Relaxed structures: GeSiO4

In GeSiO4, a fraction x of the Si atoms was replaced by Sn. Every composition used one cell of 12 atoms with 2 of these sites, and the atoms and the lattice relaxed.

GeSiO4 (I41md), relaxed in WC (SIESTA):
{"group": "I4_1md", "cell": {"a": 6.114, "c": 5.637}, "sites": [["Ge", "4a", 0, 0, 0.2502], ["O", "8b", 0, 0.305, 0.7628], ["O", "8b", 0, 0.3086, 0.2369], ["Si", "4a", 0, 0, 0.7504]]}

Ge2SnSiO8 (Imm2), relaxed in PBEsol (VASP):
{"group": "Imm2", "cell": {"a": 6.254, "b": 6.372, "c": 5.852}, "sites": [["Ge", "2a", 0, 0, 0.7477], ["Ge", "2b", 0, 0.5, 0], ["O", "4c", 0.2025, 0.5, 0.2334], ["O", "4c", 0.2063, 0.5, 0.7659], ["O", "4d", 0, 0.1816, 0.4872], ["O", "4d", 0, 0.1851, 0.0122], ["Si", "2a", 0, 0, 0.2542], ["Sn", "2b", 0, 0.5, 0.5007]]}

Ge2SnSiO8 (Imm2), relaxed in WC (SIESTA):
{"group": "Imm2", "cell": {"a": 6.286, "b": 6.402, "c": 5.928}, "sites": [["Ge", "2a", 0, 0, 0.7481], ["Ge", "2b", 0, 0.5, 0.9995], ["O", "4c", 0.2022, 0.5, 0.2336], ["O", "4c", 0.2067, 0.5, 0.7655], ["O", "4d", 0, 0.181, 0.4859], ["O", "4d", 0, 0.1848, 0.0135], ["Si", "2a", 0, 0, 0.2542], ["Sn", "2b", 0, 0.5, 0.5009]]}

GeSnO4 (I41md), relaxed in WC (SIESTA):
{"group": "I4_1md", "cell": {"a": 6.575, "c": 6.194}, "sites": [["Ge", "4a", 0, 0, 0.252], ["O", "8b", 0, 0.306, 0.2664], ["O", "8b", 0, 0.3106, 0.7327], ["Sn", "4a", 0, 0, 0.7497]]}
